Computed properties of Na2AcLuSe4 (P2/m)

Na2AcLuSe4 was derived from Na2AcYSe4 (P2/m) by replacing Y by Lu.

We optimised the atoms and lattice with plane-wave r2SCAN in our DFT code, keeping the symmetry. We then ran the hybrid HSE06 (VASP) on the result. For comparison we relaxed it with PBEsol (our DFT code) and the machine-learned potential SevenNet-0.

Computing times, on virtual CPUs of a shared AMD EPYC server
Method | k-points | One run
r2SCAN (our DFT code) | 4×6×4 | 1.9 min on 1 CPU
PBEsol (our DFT code) | 4×6×4 | 78 s on 1 CPU
r2SCAN+SOC (our DFT code) | 4×6×4 | 2.4 min on 4 CPUs
mTASK (VASP) | 4×6×4 | not given
HSE06 (VASP) | 2×3×2 | not given
DD-RSH-CAM (our DFT code) | 2×3×2 | 2.3 min on 1 CPU
SevenNet-0 | n/a | under 1 s on 1 CPU
One run is the wall time to compute the 8-atom cell from scratch, at fixed geometry with those k-points, plus any analysis of its bands, orbitals and charges, which differs between methods. One run of DD-RSH-CAM (our DFT code) leaves out the run for its permittivity.

Spin-orbit coupling is left out of the properties listed below, though the crystal holds Ac.

The crystal is monoclinic (P2/m). Its primitive cell in POSCAR format:
Na2AcLuSe4
1.0
7.3853 0 0.0089
0 4.2749 0
-2.5029 0 7.0064
Na Se Lu Ac
2 4 1 1
Direct
0 0 0
0 0.5 0.5
0.2697 0 0.776
0.7303 0 0.224
0.2593 0.5 0.2292
0.7407 0.5 0.7708
0.5 0.5 0
0.5 0 0.5

Na has 6 Se at 2.99 to 3.21 Å; Ac has 6 Se at 3.06 to 3.07 Å; Lu has 6 Se at 2.85 to 2.89 Å.

Property | Method and value
Band gap (eV) | r2SCAN gives 2.48, HSE06 gives 2.92, PBEsol gives 1.93
Formation energy (eV/atom) | r2SCAN gives −1.937, PBEsol gives −1.643, SevenNet-0 gives −1.701
Volume per atom (Å³) | r2SCAN gives 27.66, PBEsol gives 26.91, SevenNet-0 gives 28.16
Mean static permittivity | r2SCAN gives 14.8, PBEsol gives 16.0
Bulk modulus (GPa) | PBEsol gives 37, SevenNet-0 gives 36
Harmonic-mean hole mass (m_e) | r2SCAN gives 0.56, PBEsol gives 0.47

In r2SCAN the gap is nearly direct; the valence edge is mainly Se p; the conduction edge is mainly Ac d and Lu d. mTASK in the program VASP disagrees on the band gap, giving 3.69 eV.

At 0 K, r2SCAN finds no imaginary vibration at the zone centre.